Relaxed structures: Mg4P6N12S

In Mg4P6N12S, one Mg atom in 8 was replaced by Ca, Cd or Sb. All runs used one cell of 46 atoms, in which the atoms and the lattice relaxed.

Mg4P6N12S (I-43m), relaxed in r2SCAN:
{"group": "I-43m", "cell": {"a": 8.285}, "sites": [["Mg", "8c", 0.1712, 0.1712, 0.1712], ["N", "24g", 0.0827, 0.3573, 0.6427], ["P", "12d", 0, 0.25, 0.5], ["S", "2a", 0, 0, 0]]}

Mg4P6N12S (I-43m), relaxed in PBEsol:
{"group": "I-43m", "cell": {"a": 8.301}, "sites": [["Mg", "8c", 0.1707, 0.1707, 0.1707], ["N", "24g", 0.0833, 0.3572, 0.6428], ["P", "12d", 0, 0.25, 0.5], ["S", "2a", 0, 0, 0]]}

Mg4P6N12S (I-43m), relaxed in r2SCAN+rVV10:
{"group": "I-43m", "cell": {"a": 8.271}, "sites": [["Mg", "8c", 0.1709, 0.1709, 0.1709], ["N", "24g", 0.0833, 0.3574, 0.6426], ["P", "12d", 0, 0.25, 0.5], ["S", "2a", 0, 0, 0]]}

Ca substituting for Mg in Mg4P6N12S (I-43m), 1 in 8, relaxed in r2SCAN:
{"group": "R3m", "cell": {"a": 11.766, "c": 14.461}, "sites": [["Ca", "3a", 0, 0, 0.1549], ["Mg", "3a", 0, 0, 0.6732], ["Mg", "9b", 0.2161, 0.4321, 0.6083], ["Mg", "9b", 0.2182, 0.4364, 0.1101], ["N", "9b", 0.0397, 0.5199, 0.3805], ["N", "9b", 0.0442, 0.5221, 0.8776], ["N", "9b", 0.1835, 0.0918, 0.7352], ["N", "9b", 0.1914, 0.0957, 0.2374], ["N", "18c", 0.0533, 0.3834, 0.0281], ["N", "18c", 0.0542, 0.3805, 0.5276], ["P", "18c", 0.0821, 0.415, 0.9181], ["P", "18c", 0.0837, 0.4166, 0.4182], ["S", "3a", 0, 0, 0.501], ["S", "3a", 0, 0, 0.9716]]}

Ca substituting for Mg in Mg4P6N12S (I-43m), 1 in 8, relaxed in PBEsol:
{"group": "R3m", "cell": {"a": 11.787, "c": 14.484}, "sites": [["Ca", "3a", 0, 0, 0.1552], ["Mg", "3a", 0, 0, 0.6727], ["Mg", "9b", 0.2165, 0.433, 0.6085], ["Mg", "9b", 0.2186, 0.4372, 0.1103], ["N", "9b", 0.0394, 0.5197, 0.3801], ["N", "9b", 0.0436, 0.5218, 0.8773], ["N", "9b", 0.183, 0.0915, 0.7351], ["N", "9b", 0.1904, 0.0952, 0.2371], ["N", "18c", 0.0538, 0.3836, 0.0283], ["N", "18c", 0.0546, 0.3807, 0.5278], ["P", "18c", 0.0821, 0.4151, 0.918], ["P", "18c", 0.0837, 0.4166, 0.4181], ["S", "3a", 0, 0, 0.501], ["S", "3a", 0, 0, 0.9727]]}

Ca substituting for Mg in Mg4P6N12S (I-43m), 1 in 8, relaxed in r2SCAN+rVV10:
{"group": "R3m", "cell": {"a": 11.746, "c": 14.436}, "sites": [["Ca", "3a", 0, 0, 0.1542], ["Mg", "3a", 0, 0, 0.6728], ["Mg", "9b", 0.2162, 0.4324, 0.6085], ["Mg", "9b", 0.2185, 0.4369, 0.1102], ["N", "9b", 0.0393, 0.5196, 0.3805], ["N", "9b", 0.0437, 0.5219, 0.8775], ["N", "9b", 0.1832, 0.0916, 0.735], ["N", "9b", 0.191, 0.0955, 0.2371], ["N", "18c", 0.0537, 0.3837, 0.0283], ["N", "18c", 0.0545, 0.3807, 0.5278], ["P", "18c", 0.0821, 0.4151, 0.9181], ["P", "18c", 0.0837, 0.4165, 0.4182], ["S", "3a", 0, 0, 0.5011], ["S", "3a", 0, 0, 0.9709]]}

Cd substituting for Mg in Mg4P6N12S (I-43m), 1 in 8, relaxed in r2SCAN:
{"group": "R3m", "cell": {"a": 11.742, "c": 14.41}, "sites": [["Cd", "3a", 0, 0, 0.1527], ["Mg", "3a", 0, 0, 0.6726], ["Mg", "9b", 0.2164, 0.4328, 0.6087], ["Mg", "9b", 0.2189, 0.4378, 0.1102], ["N", "9b", 0.0397, 0.5199, 0.8789], ["N", "9b", 0.0402, 0.5201, 0.3791], ["N", "9b", 0.1836, 0.0918, 0.7351], ["N", "9b", 0.1863, 0.0932, 0.2359], ["N", "18c", 0.0544, 0.3827, 0.5277], ["N", "18c", 0.0544, 0.3837, 0.0281], ["P", "18c", 0.0002, 0.2505, 0.251], ["P", "18c", 0.0833, 0.4164, 0.4176], ["S", "3a", 0, 0, 0.5011], ["S", "3a", 0, 0, 0.9836]]}

Cd substituting for Mg in Mg4P6N12S (I-43m), 1 in 8, relaxed in PBEsol:
{"group": "R3m", "cell": {"a": 11.762, "c": 14.43}, "sites": [["Cd", "3a", 0, 0, 0.1534], ["Mg", "3a", 0, 0, 0.672], ["Mg", "9b", 0.2169, 0.4338, 0.609], ["Mg", "9b", 0.2193, 0.4386, 0.1103], ["N", "9b", 0.039, 0.5195, 0.8786], ["N", "9b", 0.0399, 0.52, 0.3786], ["N", "9b", 0.1831, 0.0915, 0.7349], ["N", "9b", 0.1852, 0.0926, 0.2356], ["N", "18c", 0.0548, 0.3831, 0.5279], ["N", "18c", 0.055, 0.3838, 0.0282], ["P", "18c", 0.0002, 0.2505, 0.2508], ["P", "18c", 0.0833, 0.4163, 0.4175], ["S", "3a", 0, 0, 0.501], ["S", "3a", 0, 0, 0.9855]]}

Cd substituting for Mg in Mg4P6N12S (I-43m), 1 in 8, relaxed in r2SCAN+rVV10:
{"group": "R3m", "cell": {"a": 11.721, "c": 14.386}, "sites": [["Cd", "3a", 0, 0, 0.1522], ["Mg", "3a", 0, 0, 0.6722], ["Mg", "9b", 0.2166, 0.4332, 0.6089], ["Mg", "9b", 0.2191, 0.4383, 0.1103], ["N", "9b", 0.0393, 0.5196, 0.8788], ["N", "9b", 0.0397, 0.5199, 0.379], ["N", "9b", 0.1833, 0.0917, 0.7349], ["N", "9b", 0.1859, 0.0929, 0.2357], ["N", "18c", 0.0547, 0.383, 0.5279], ["N", "18c", 0.0548, 0.384, 0.0282], ["P", "18c", 0.0002, 0.2505, 0.251], ["P", "18c", 0.0833, 0.4163, 0.4176], ["S", "3a", 0, 0, 0.5011], ["S", "3a", 0, 0, 0.9832]]}

Sb substituting for Mg in Mg4P6N12S (I-43m), 1 in 8, spin-polarized, relaxed in r2SCAN:
{"group": "R3m", "cell": {"a": 11.748, "c": 14.497}, "sites": [["Mg", "3a", 0, 0, 0.6759], ["Mg", "9b", 0.2149, 0.4299, 0.6075], ["Mg", "9b", 0.2185, 0.4371, 0.1118], ["N", "9b", 0.04, 0.52, 0.3803], ["N", "9b", 0.0401, 0.52, 0.8809], ["N", "9b", 0.1845, 0.0923, 0.2396], ["N", "9b", 0.1856, 0.0928, 0.7357], ["N", "18c", 0.0525, 0.3814, 0.528], ["N", "18c", 0.0545, 0.3827, 0.029], ["P", "18c", 0.0002, 0.2505, 0.2527], ["P", "18c", 0.0827, 0.4159, 0.4187], ["S", "3a", 0, 0, 0.5037], ["S", "3a", 0, 0, 0.9475], ["Sb", "3a", 0, 0, 0.1348]]}

Sb substituting for Mg in Mg4P6N12S (I-43m), 1 in 8, spin-polarized, relaxed in PBEsol:
{"group": "R3m", "cell": {"a": 11.773, "c": 14.509}, "sites": [["Mg", "3a", 0, 0, 0.6754], ["Mg", "9b", 0.2153, 0.4306, 0.608], ["Mg", "9b", 0.2189, 0.4378, 0.1118], ["N", "9b", 0.0398, 0.5199, 0.3799], ["N", "9b", 0.0401, 0.5201, 0.8802], ["N", "9b", 0.1839, 0.0919, 0.2394], ["N", "9b", 0.1848, 0.0924, 0.7357], ["N", "18c", 0.053, 0.3817, 0.5283], ["N", "18c", 0.0549, 0.3831, 0.0291], ["P", "18c", 0.0002, 0.2504, 0.2525], ["P", "18c", 0.0828, 0.416, 0.4187], ["S", "3a", 0, 0, 0.5036], ["S", "3a", 0, 0, 0.9487], ["Sb", "3a", 0, 0, 0.1355]]}

Sb substituting for Mg in Mg4P6N12S (I-43m), 1 in 8, spin-polarized, relaxed in r2SCAN+rVV10:
{"group": "R3m", "cell": {"a": 11.725, "c": 14.469}, "sites": [["Mg", "3a", 0, 0, 0.6757], ["Mg", "9b", 0.2152, 0.4304, 0.6079], ["Mg", "9b", 0.2188, 0.4377, 0.112], ["N", "9b", 0.0395, 0.5197, 0.3802], ["N", "9b", 0.0396, 0.5198, 0.8808], ["N", "9b", 0.1836, 0.0918, 0.2393], ["N", "9b", 0.1854, 0.0927, 0.7354], ["N", "18c", 0.0528, 0.3817, 0.5283], ["N", "18c", 0.055, 0.383, 0.0292], ["P", "18c", 0.0002, 0.2504, 0.2527], ["P", "18c", 0.0826, 0.4158, 0.4187], ["S", "3a", 0, 0, 0.5038], ["S", "3a", 0, 0, 0.9457], ["Sb", "3a", 0, 0, 0.1343]]}
